Relaxed structures: MgSc4Al5

Biaxial strain was applied to MgSc4Al5 in the (001) plane. Positive strain is tensile. The atoms and the rest of the lattice relaxed, so that the only stress is the imposed one.

MgSc4Al5 (P4/mmm), relaxed in PBEsol:
{"group": "P4/mmm", "cell": {"a": 3.157, "c": 18.866}, "sites": [["Al", "1d", 0.5, 0.5, 0.5], ["Al", "2h", 0.5, 0.5, 0.0985], ["Al", "2h", 0.5, 0.5, 0.2985], ["Mg", "1a", 0, 0, 0], ["Sc", "2g", 0, 0, 0.1979], ["Sc", "2g", 0, 0, 0.3995]]}

MgSc4Al5 (P4/mmm), relaxed in r2SCAN+D3(BJ):
{"group": "P4/mmm", "cell": {"a": 3.173, "c": 18.631}, "sites": [["Al", "1d", 0.5, 0.5, 0.5], ["Al", "2h", 0.5, 0.5, 0.0949], ["Al", "2h", 0.5, 0.5, 0.2966], ["Mg", "1a", 0, 0, 0], ["Sc", "2g", 0, 0, 0.1952], ["Sc", "2g", 0, 0, 0.3985]]}

MgSc4Al5 (P4/mmm), relaxed in HSE06:
{"group": "P4/mmm", "cell": {"a": 3.202, "c": 18.698}, "sites": [["Al", "1d", 0.5, 0.5, 0.5], ["Al", "2h", 0.5, 0.5, 0.0961], ["Al", "2h", 0.5, 0.5, 0.2968], ["Mg", "1a", 0, 0, 0], ["Sc", "2g", 0, 0, 0.1957], ["Sc", "2g", 0, 0, 0.3987]]}

MgSc4Al5 (P4/mmm), -1.5% biaxial strain in the (001) plane, relaxed in r2SCAN:
{"group": "P4/mmm", "cell": {"a": 3.143, "c": 19.277}, "sites": [["Al", "1d", 0.5, 0.5, 0.5], ["Al", "2h", 0.5, 0.5, 0.097], ["Al", "2h", 0.5, 0.5, 0.2975], ["Mg", "1a", 0, 0, 0], ["Sc", "2g", 0, 0, 0.1964], ["Sc", "2g", 0, 0, 0.3989]]}

MgSc4Al5 (P4/mmm), -1.5% biaxial strain in the (001) plane, relaxed in PBEsol:
{"group": "P4/mmm", "cell": {"a": 3.11, "c": 19.362}, "sites": [["Al", "1d", 0.5, 0.5, 0.5], ["Al", "2h", 0.5, 0.5, 0.0998], ["Al", "2h", 0.5, 0.5, 0.2992], ["Mg", "1a", 0, 0, 0], ["Sc", "2g", 0, 0, 0.1987], ["Sc", "2g", 0, 0, 0.3998]]}

MgSc4Al5 (P4/mmm), -1.5% biaxial strain in the (001) plane, relaxed in r2SCAN+D3(BJ):
{"group": "P4/mmm", "cell": {"a": 3.125, "c": 19.109}, "sites": [["Al", "1d", 0.5, 0.5, 0.5], ["Al", "2h", 0.5, 0.5, 0.0962], ["Al", "2h", 0.5, 0.5, 0.2971], ["Mg", "1a", 0, 0, 0], ["Sc", "2g", 0, 0, 0.1958], ["Sc", "2g", 0, 0, 0.3987]]}

MgSc4Al5 (P4/mmm), -1.5% biaxial strain in the (001) plane, relaxed in HSE06:
{"group": "P4/mmm", "cell": {"a": 3.154, "c": 19.142}, "sites": [["Al", "1d", 0.5, 0.5, 0.5], ["Al", "2h", 0.5, 0.5, 0.0976], ["Al", "2h", 0.5, 0.5, 0.2974], ["Mg", "1a", 0, 0, 0], ["Sc", "2g", 0, 0, 0.1965], ["Sc", "2g", 0, 0, 0.399]]}

MgSc4Al5 (P4/mmm), +1.5% biaxial strain in the (001) plane, relaxed in r2SCAN:
{"group": "P4/mmm", "cell": {"a": 3.238, "c": 18.361}, "sites": [["Al", "1d", 0.5, 0.5, 0.5], ["Al", "2h", 0.5, 0.5, 0.0943], ["Al", "2h", 0.5, 0.5, 0.2966], ["Mg", "1a", 0, 0, 0], ["Sc", "2g", 0, 0, 0.1954], ["Sc", "2g", 0, 0, 0.3986]]}

MgSc4Al5 (P4/mmm), +1.5% biaxial strain in the (001) plane, relaxed in PBEsol:
{"group": "P4/mmm", "cell": {"a": 3.205, "c": 18.431}, "sites": [["Al", "1d", 0.5, 0.5, 0.5], ["Al", "2h", 0.5, 0.5, 0.0975], ["Al", "2h", 0.5, 0.5, 0.2982], ["Mg", "1a", 0, 0, 0], ["Sc", "2g", 0, 0, 0.1976], ["Sc", "2g", 0, 0, 0.3994]]}

MgSc4Al5 (P4/mmm), +1.5% biaxial strain in the (001) plane, relaxed in r2SCAN+D3(BJ):
{"group": "P4/mmm", "cell": {"a": 3.22, "c": 18.205}, "sites": [["Al", "1d", 0.5, 0.5, 0.5], ["Al", "2h", 0.5, 0.5, 0.0939], ["Al", "2h", 0.5, 0.5, 0.2965], ["Mg", "1a", 0, 0, 0], ["Sc", "2g", 0, 0, 0.1951], ["Sc", "2g", 0, 0, 0.3985]]}

MgSc4Al5 (P4/mmm), +1.5% biaxial strain in the (001) plane, relaxed in HSE06:
{"group": "P4/mmm", "cell": {"a": 3.25, "c": 18.284}, "sites": [["Al", "1d", 0.5, 0.5, 0.5], ["Al", "2h", 0.5, 0.5, 0.0949], ["Al", "2h", 0.5, 0.5, 0.2967], ["Mg", "1a", 0, 0, 0], ["Sc", "2g", 0, 0, 0.1956], ["Sc", "2g", 0, 0, 0.3987]]}

MgSc4Al5 (P4/mmm), +3% biaxial strain in the (001) plane, relaxed in r2SCAN:
{"group": "P4/mmm", "cell": {"a": 3.286, "c": 17.806}, "sites": [["Al", "1d", 0.5, 0.5, 0.5], ["Al", "2h", 0.5, 0.5, 0.0944], ["Al", "2h", 0.5, 0.5, 0.2979], ["Mg", "1a", 0, 0, 0], ["Sc", "2g", 0, 0, 0.1965], ["Sc", "2g", 0, 0, 0.3992]]}

MgSc4Al5 (P4/mmm), +3% biaxial strain in the (001) plane, relaxed in PBEsol:
{"group": "P4/mmm", "cell": {"a": 3.252, "c": 17.93}, "sites": [["Al", "1d", 0.5, 0.5, 0.5], ["Al", "2h", 0.5, 0.5, 0.0968], ["Al", "2h", 0.5, 0.5, 0.2987], ["Mg", "1a", 0, 0, 0], ["Sc", "2g", 0, 0, 0.1979], ["Sc", "2g", 0, 0, 0.3996]]}

MgSc4Al5 (P4/mmm), +3% biaxial strain in the (001) plane, relaxed in r2SCAN+D3(BJ):
{"group": "P4/mmm", "cell": {"a": 3.268, "c": 17.63}, "sites": [["Al", "1d", 0.5, 0.5, 0.5], ["Al", "2h", 0.5, 0.5, 0.0941], ["Al", "2h", 0.5, 0.5, 0.2979], ["Mg", "1a", 0, 0, 0], ["Sc", "2g", 0, 0, 0.1964], ["Sc", "2g", 0, 0, 0.3992]]}

MgSc4Al5 (P4/mmm), +3% biaxial strain in the (001) plane, relaxed in HSE06:
{"group": "P4/mmm", "cell": {"a": 3.298, "c": 17.565}, "sites": [["Al", "1d", 0.5, 0.5, 0.5], ["Al", "2h", 0.5, 0.5, 0.0963], ["Al", "2h", 0.5, 0.5, 0.2994], ["Mg", "1a", 0, 0, 0], ["Sc", "2g", 0, 0, 0.1983], ["Sc", "2g", 0, 0, 0.4002]]}

MgSc4Al5 (P4/mmm), +3% biaxial strain in the (001) plane, other dimensions held, relaxed in r2SCAN:
{"group": "P4/mmm", "cell": {"a": 3.286, "c": 18.788}, "sites": [["Al", "1d", 0.5, 0.5, 0.5], ["Al", "2h", 0.5, 0.5, 0.0959], ["Al", "2h", 0.5, 0.5, 0.2972], ["Mg", "1a", 0, 0, 0], ["Sc", "2g", 0, 0, 0.1962], ["Sc", "2g", 0, 0, 0.3988]]}

MgSc4Al5 (P4/mmm), +3% biaxial strain in the (001) plane, other dimensions held, relaxed in PBEsol:
{"group": "P4/mmm", "cell": {"a": 3.252, "c": 18.866}, "sites": [["Al", "1d", 0.5, 0.5, 0.5], ["Al", "2h", 0.5, 0.5, 0.0997], ["Al", "2h", 0.5, 0.5, 0.2992], ["Mg", "1a", 0, 0, 0], ["Sc", "2g", 0, 0, 0.199], ["Sc", "2g", 0, 0, 0.3999]]}

MgSc4Al5 (P4/mmm), +3% biaxial strain in the (001) plane, other dimensions held, relaxed in r2SCAN+D3(BJ):
{"group": "P4/mmm", "cell": {"a": 3.268, "c": 18.631}, "sites": [["Al", "1d", 0.5, 0.5, 0.5], ["Al", "2h", 0.5, 0.5, 0.0953], ["Al", "2h", 0.5, 0.5, 0.297], ["Mg", "1a", 0, 0, 0], ["Sc", "2g", 0, 0, 0.1958], ["Sc", "2g", 0, 0, 0.3987]]}

MgSc4Al5 (P4/mmm), +3% biaxial strain in the (001) plane, other dimensions held, relaxed in HSE06:
{"group": "P4/mmm", "cell": {"a": 3.298, "c": 18.696}, "sites": [["Al", "1d", 0.5, 0.5, 0.5], ["Al", "2h", 0.5, 0.5, 0.0966], ["Al", "2h", 0.5, 0.5, 0.2972], ["Mg", "1a", 0, 0, 0], ["Sc", "2g", 0, 0, 0.1965], ["Sc", "2g", 0, 0, 0.3989]]}
